Computed properties of MgVCl6 (R-3)

This crystal was modelled from MgVF6 (R-3) by replacing F by Cl.

How was it computed?
r2SCAN: meta-GGA DFT (VASP), gave the structure
PBEsol: plane-wave DFT (VASP), relaxed for itself
GAM: plane-wave DFT (VASP), at the r2SCAN geometry

Computing times, on virtual CPUs of a shared Intel Xeon server
Method | k-points | One run
r2SCAN (VASP) | 7×7×7 | not given
PBEsol (VASP) | 7×7×7 | not given
GAM (VASP) | 7×7×7 | not given
PBEsol+DMFT (w2dynamics) | 8×8×8 | 9.2 min on 8 CPUs
One run is the wall time to compute the 8-atom cell from scratch, at fixed geometry with those k-points, plus any analysis of its bands, orbitals and charges, which differs between methods. DMFT's k-points and times are for primitive cells, which can have fewer atoms, and one run covers its bands and all the iterations of its loop.

r2SCAN tends to overstate a metal's moments. r2SCAN often misses the gap of magnetic compounds like this one. GAM is a nonseparable gradient functional of the Minnesota family, made for molecules, including those with transition metals. The density of states is a broadened average over interpolated bands, and can be 20% or more from the value at the Fermi level itself. The spins were started parallel, and another order may lie lower.

Where are the atoms?
data_MgVCl6
_symmetry_space_group_name_H-M 'R-3'
_symmetry_Int_Tables_number 148
_cell_length_a 6.061
_cell_length_b 6.061
_cell_length_c 16.452
_cell_angle_alpha 90
_cell_angle_beta 90
_cell_angle_gamma 120
loop_
_atom_site_label
_atom_site_fract_x
_atom_site_fract_y
_atom_site_fract_z
Cl1 0.0176 0.3547 0.2471
Mg1 0 0 0
V1 0 0 0.5

What does the calculation predict?
Formation energy (eV/atom): r2SCAN gives −1.575, PBEsol gives −1.372
Spin moment per atom (μB): r2SCAN gives 0.12, PBEsol gives 0.12, GAM gives 0.12
Volume per atom (Å³): r2SCAN gives 21.81, PBEsol gives 21.19
Density of states at E_F (states/eV per atom): r2SCAN gives 0.55, PBEsol gives 0.66, GAM gives 0.70

It has no band gap in r2SCAN, and the states at the Fermi level are mainly V d and Cl p. The hybrid HSE06 in the program VASP has no result, as it failed a test of convergence. Dynamical mean-field theory (PBEsol+DMFT in w2dynamics; U = 5.8 eV and J = 0.64 eV on V d; a static U of 4 eV on Cl p) describes the paramagnet at 600 K. Such results depend on U and J, and some true Mott insulators stay metals. The paramagnet is a bad metal, in which d electrons of V scatter too strongly to form quasiparticles, so it has no mass enhancement. It has unscreened d moments of up to 1.1 μB.